Computed properties of HfZrTiSe6 (Cm)

The starting structure is that of HfSe2 (P-3m1), with 1/3 of the Hf replaced by Ti and 1/3 of the Hf replaced by Zr in one ordered arrangement.

How was it computed?
VASP relaxed the cell in PBE+D3(BJ), with PBE PAW potentials (Ti_sv, Se, Zr_sv, Hf_pv), a 450 eV cutoff, Gaussian smearing of 0.1 eV.

Computing times, on virtual CPUs of a shared server
Method | k-points | Work | Runs | Total CPU time
PBE+D3(BJ) (VASP) | 9×9×1 or 9×6×9 | 3 cells of 9 to 18 atoms, relaxed | 17 | 3.6 h
r2SCAN+rVV10 (VASP) | 9×9×1 or 9×6×9 | 3 cells of 9 to 18 atoms, fixed geometry | 3 | 9.8 h
This crystal was computed as one of a series. A total includes any relaxation, mostly from another method's geometry, and further runs for band edges, spin states, other properties or references, whose cells and meshes can differ.

What does the calculation predict?
Method | Formation energy (eV/atom) | Volume per atom (Å³)
PBE+D3(BJ) | −1.251 | 22.98

It has no band gap in PBE+D3(BJ), and the states at the Fermi level are mainly Se p and Ti d.

Where are the atoms?
data_HfZrTiSe6
_symmetry_space_group_name_H-M 'Cm'
_symmetry_Int_Tables_number 8
_cell_length_a 18.966
_cell_length_b 3.651
_cell_length_c 5.973
_cell_angle_alpha 90
_cell_angle_beta 90.09
_cell_angle_gamma 90
loop_
_atom_site_label
_atom_site_fract_x
_atom_site_fract_y
_atom_site_fract_z
Ti1 0.6667 0 0.0003
Se1 0.4457 0 0.2682
Se2 0.8895 0 0.7303
Se3 0.7727 0 0.2678
Se4 0.2175 0 0.7416
Se5 0.1151 0 0.257
Se6 0.5596 0 0.7351
Zr1 0.3313 0 0.0004
Hf1 0.002 0 0.9993